Relaxed structures: Mg2SnO4

Hydrostatic pressure was applied to Mg2SnO4. The atoms and the lattice relaxed at each pressure.

Mg2SnO4 (Fd-3m), relaxed in LDA (CP2K):
{"group": "Fd-3m", "origin": 2, "cell": {"a": 8.504}, "sites": [["Mg", "16d", 0, 0, 0.5], ["O", "32e", 0.007, 0.007, 0.743], ["Sn", "8a", 0.125, 0.125, 0.125]]}

Mg2SnO4 (Fd-3m), at 2.5 GPa, relaxed in PBEsol (VASP):
{"group": "Fd-3m", "origin": 2, "cell": {"a": 8.535}, "sites": [["Mg", "16d", 0, 0, 0.5], ["O", "32e", 0.0082, 0.0082, 0.7418], ["Sn", "8a", 0.125, 0.125, 0.125]]}

Mg2SnO4 (Fd-3m), at 2.5 GPa, relaxed in LDA (CP2K):
{"group": "Fd-3m", "origin": 2, "cell": {"a": 8.461}, "sites": [["Mg", "16d", 0, 0, 0.5], ["O", "32e", 0.0072, 0.0072, 0.7428], ["Sn", "8a", 0.125, 0.125, 0.125]]}

Mg2SnO4 (Fd-3m), at 5 GPa, relaxed in PBEsol (VASP):
{"group": "Fd-3m", "origin": 2, "cell": {"a": 8.493}, "sites": [["Mg", "16d", 0, 0, 0.5], ["O", "32e", 0.0084, 0.0084, 0.7416], ["Sn", "8a", 0.125, 0.125, 0.125]]}

Mg2SnO4 (Fd-3m), at 5 GPa, relaxed in LDA (CP2K):
{"group": "Fd-3m", "origin": 2, "cell": {"a": 8.42}, "sites": [["Mg", "16d", 0, 0, 0.5], ["O", "32e", 0.0074, 0.0074, 0.7426], ["Sn", "8a", 0.125, 0.125, 0.125]]}

Mg2SnO4 (Fd-3m), at 10 GPa, relaxed in PBEsol (VASP):
{"group": "Fd-3m", "origin": 2, "cell": {"a": 8.416}, "sites": [["Mg", "16d", 0, 0, 0.5], ["O", "32e", 0.0087, 0.0087, 0.7413], ["Sn", "8a", 0.125, 0.125, 0.125]]}

Mg2SnO4 (Fd-3m), at 10 GPa, relaxed in PBE (GPAW):
{"group": "Fd-3m", "origin": 2, "cell": {"a": 8.488}, "sites": [["Mg", "16d", 0, 0, 0.5], ["O", "32e", 0.0082, 0.0082, 0.7418], ["Sn", "8a", 0.125, 0.125, 0.125]]}

Mg2SnO4 (Fd-3m), at 10 GPa, relaxed in LDA (CP2K):
{"group": "Fd-3m", "origin": 2, "cell": {"a": 8.346}, "sites": [["Mg", "16d", 0, 0, 0.5], ["O", "32e", 0.0076, 0.0076, 0.7424], ["Sn", "8a", 0.125, 0.125, 0.125]]}
